Relaxed structures: Y6RuGa2

Films of Y6RuGa2 with (10-10) faces were cut to different thicknesses. Each has the bulk's composition, and bare surfaces. Indices refer to the conventional cell of the ordered crystal (P-62m). The in-plane lattice was held at the bulk's, and all atoms relaxed.

Y6RuGa2 (P-62m), relaxed in PBEsol:
{"group": "P-62m", "cell": {"a": 7.717, "c": 4.303}, "sites": [["Ga", "2d", "1/3", "2/3", 0.5], ["Ru", "1a", 0, 0, 0], ["Y", "3f", 0, 0.5886, 0], ["Y", "3g", 0, 0.2489, 0.5]]}

The (10-10) surface of Y6RuGa2 (P-62m), 6.7 Å film, relaxed in r2SCAN:
9
Lattice="4.3582 0 0 0 7.8231 0 0 0 18.4966" pbc="T T F"
Y 0 5.863 6.578
Ga 2.179 7.709 7.11
Y 2.179 2.846 7.508
Y 0 0.618 9.248
Ru 0 3.833 9.248
Y 2.179 5.742 9.248
Y 2.179 2.846 10.989
Ga 2.179 7.709 11.386
Y 0 5.863 11.919

The (10-10) surface of Y6RuGa2 (P-62m), 6.7 Å film, relaxed in PBEsol:
9
Lattice="4.303 0 0 0 7.717 0 0 0 18.4966" pbc="T T F"
Y 0 5.72 6.665
Ga 2.151 7.612 7.117
Y 2.151 2.831 7.538
Y 0 0.628 9.248
Ru 0 3.787 9.248
Y 2.151 5.702 9.248
Y 2.151 2.831 10.959
Ga 2.151 7.612 11.38
Y 0 5.72 11.832

The (10-10) surface of Y6RuGa2 (P-62m), 13.4 Å film, relaxed in r2SCAN:
18
Lattice="4.3582 0 0 0 7.8231 0 0 0 25.1788" pbc="T T F"
Y 0 5.899 6.629
Ga 2.179 7.767 7.187
Y 2.179 2.939 7.338
Ru 0 3.873 9.023
Y 0 0.674 9.22
Y 2.179 5.803 9.288
Y 2.179 2.845 10.764
Ga 2.179 7.77 11.55
Y 0 5.457 12.089
Y 0 1.545 13.09
Ga 2.179 3.858 13.628
Y 2.179 6.757 14.415
Y 2.179 1.892 15.891
Y 0 4.586 15.958
Ru 0 7.785 16.156
Y 2.179 6.85 17.841
Ga 2.179 3.856 17.992
Y 0 1.987 18.549

The (10-10) surface of Y6RuGa2 (P-62m), 13.4 Å film, relaxed in PBEsol:
18
Lattice="4.303 0 0 0 7.717 0 0 0 25.1788" pbc="T T F"
Y 0 5.744 6.737
Ga 2.151 7.632 7.235
Y 2.151 2.893 7.39
Ru 0 3.807 9.015
Y 0 0.679 9.254
Y 2.151 5.731 9.372
Y 2.151 2.841 10.778
Ga 2.151 7.7 11.566
Y 0 5.416 12.109
Y 0 1.558 13.07
Ga 2.151 3.842 13.613
Y 2.151 6.7 14.401
Y 2.151 1.873 15.807
Y 0 4.537 15.925
Ru 0 7.665 16.164
Y 2.151 6.751 17.789
Ga 2.151 3.774 17.944
Y 0 1.885 18.442

The (10-10) surface of Y6RuGa2 (P-62m), 20.0 Å film, relaxed in r2SCAN:
27
Lattice="4.3582 0 0 0 7.8231 0 0 0 31.861" pbc="T T F"
Y 0 5.943 6.569
Ga 2.179 7.812 7.125
Y 2.179 2.974 7.329
Ru 0 3.904 9.022
Y 0 0.721 9.176
Y 2.179 5.841 9.211
Y 2.179 2.888 10.784
Ga 2.179 7.796 11.469
Y 0 5.457 12.007
Y 0 1.564 13.129
Ga 2.179 3.843 13.652
Y 2.179 6.771 14.271
Y 2.179 1.875 15.93
Y 0 4.5 15.93
Ru 0 7.771 15.93
Y 2.179 6.771 17.59
Ga 2.179 3.843 18.209
Y 0 1.564 18.732
Y 0 5.457 19.854
Ga 2.179 7.796 20.392
Y 2.179 2.888 21.077
Y 2.179 5.841 22.65
Y 0 0.721 22.685
Ru 0 3.904 22.839
Y 2.179 2.974 24.532
Ga 2.179 7.812 24.736
Y 0 5.943 25.292

The (10-10) surface of Y6RuGa2 (P-62m), 20.0 Å film, relaxed in PBEsol:
27
Lattice="4.303 0 0 0 7.717 0 0 0 31.861" pbc="T T F"
Y 0 5.752 6.728
Ga 2.151 7.642 7.214
Y 2.151 2.901 7.419
Ru 0 3.811 9.04
Y 0 0.703 9.252
Y 2.151 5.747 9.35
Y 2.151 2.874 10.836
Ga 2.151 0.009 11.526
Y 0 5.414 12.088
Y 0 1.575 13.173
Ga 2.151 3.825 13.682
Y 2.151 6.725 14.293
Y 2.151 1.892 15.93
Y 0 4.494 15.93
Ru 0 7.696 15.93
Y 2.151 6.725 17.568
Ga 2.151 3.825 18.179
Y 0 1.575 18.688
Y 0 5.414 19.773
Ga 2.151 0.009 20.335
Y 2.151 2.874 21.025
Y 2.151 5.747 22.511
Y 0 0.703 22.609
Ru 0 3.811 22.821
Y 2.151 2.901 24.442
Ga 2.151 7.642 24.647
Y 0 5.752 25.133
